Computed properties of YGaN2 (I41/amd)

This crystal was derived from YScN2 (I41/amd; itself made from ScN by substitution) by replacing Sc by Ga.

Structure relaxed by PBE in the program Quantum ESPRESSO. Also run on that structure: LAK (VASP). Relaxed separately: the machine-learned potential PET-OMat-S+D3(BJ) and LDA (VASP).

Computing times, on virtual CPUs of a shared server
Method | k-points | One run
PBE (Quantum ESPRESSO) | 7×7×7 | 2.7 min on 2 CPUs
LDA (VASP) | 7×7×7 | not given
LAK (VASP) | 7×7×7 | not given
PET-OMat-S+D3(BJ) | n/a | under 1 s on 1 CPU
One run is the wall time to compute the 8-atom cell from scratch, at fixed geometry with those k-points, plus any analysis of its bands, orbitals and charges, which differs between methods.

A machine-learned potential finds that this structure, once disturbed, distorts and gains at least 82 meV per atom.

Property | PBE | PET-OMat-S+D3(BJ) | LAK | LDA
Band gap (eV) | 1.66 | n/a | 2.31 | 1.51
Formation energy (eV/atom) | −0.773 | −0.973 | n/a | −1.128
Volume per atom (Å³) | 12.69 | 12.34 | n/a | 11.98
Harmonic-mean electron mass (m_e) | 0.427 | n/a | 0.446 | 0.407
Harmonic-mean hole mass (m_e) | 0.53 | n/a | 0.59 | 0.55
Highest TO phonon at Γ (cm⁻¹) | 619 | 614 | n/a | n/a

In PBE the gap is direct; the valence edge is mainly N p; the conduction edge is mainly Y d.

At 0 K, PBE finds it unstable, with imaginary vibration at the zone centre (down to 239i cm⁻¹).

{"space_group": "I41/amd (No. 141, origin choice 1)", "abc_angstrom": [4.871, 4.871, 8.557], "angles": [90, 90, 90], "sites": [["N", "8e", 0, 0, 0.2689], ["Ga", "4b", 0, 0, 0.5], ["Y", "4a", 0, 0, 0]]}

Y has 6 N at 2.30 to 2.44 Å; Ga has 6 N at 1.98 to 2.44 Å.